Computed properties of K2SrIn (P4/mmm)

K2SrIn was built from Ba2SrIn (P4/mmm) by replacing Ba by K.

Method
Our DFT code relaxed the cell in r2SCAN, with our DFT code's soft PAW datasets, plane waves to 500 eV, Gaussian smearing of 0.1 eV. A copy was also relaxed with the hybrid HSE06 (our DFT code).

Computing times, on virtual CPUs of a shared AMD EPYC server
Method | k-points | One run
r2SCAN (our DFT code) | 8×8×3 | 33 s on 1 CPU
r2SCAN+SOC (our DFT code) | 8×8×3 | 51 s on 1 CPU
mBEEF (VASP) | 8×8×3 | not given
HSE06 (our DFT code) | 7×7×3 | 54 s on 2 CPUs
HISS+SOC (our DFT code) | 7×7×3 | 2.1 min on 8 CPUs
One run is the wall time to compute the 4-atom cell from scratch, at fixed geometry with those k-points, plus any analysis of its bands, orbitals and charges, which differs between methods.

A machine-learned potential finds that this structure, once disturbed, distorts and gains at least 95 meV per atom. The plasma energy is the unscreened one, from the bands' slopes on the Fermi surface, which was sampled on a fine grid of its own, and not on the k-mesh. It is not the plasmon's energy, which is shifted by transitions between bands. Among metals that have been measured, Drude fits to optical data mostly come within 10% of such values for simple and noble metals. They are up to about 40% lower for transition metals and their compounds, and lower still for strongly correlated ones. The mean over directions is a root mean square. The product ρλ of resistivity and mean free path follows from the Fermi surface alone, which was sampled on a fine grid of its own, and not on the k-mesh. It assumes one mean free path λ for all electrons, and gives neither ρ nor λ by itself. The smaller it is, the less resistivity a thin film's or wire's surfaces add. As a guide to real films it is rough: among metals that have been measured, fits to resistivity against thickness match it for some, and are larger for most, at times tenfold. The mean over directions is a harmonic one, and can be far from the value in any one direction: here the values in the basal plane and along c differ by a factor of up to 1.5. HSE06 tends to make a metal's bands too wide and its moments too large, so a GGA is often nearer to measurement.

Structure
The crystal is tetragonal, P4/mmm (No. 123), with a = 4.187 Å, c = 11.629 Å. Its sites are Sr 1c (1/2, 1/2, 0); In 1d (1/2, 1/2, 1/2); K 2g (0, 0, 0.3090).

Stability
At 0 K, PBEsol in our DFT code finds no imaginary vibration at the zone centre, though the machine-learned potential PET-OMat-S finds a vibration that is very soft or unstable. In r2SCAN it is unstable against its elements.

Properties
Method | Formation energy (eV/atom) | Volume per atom (Å³) | Drude plasma energy (mean over directions), in eV | Resistivity times mean free path, ρλ (mean over directions), in 10⁻¹⁶ Ω m²
r2SCAN | 0.099 | 50.97 | 4.08 | 17.2
HSE06 | 0.142 | 51.28 | n/a | n/a

It has no band gap in r2SCAN, and the states at the Fermi level are mainly In p and K s. It has none in HSE06 or HISS+SOC either. Local-orbital PBEsol in the program SIESTA has no result, as it relaxes the parent to another structure.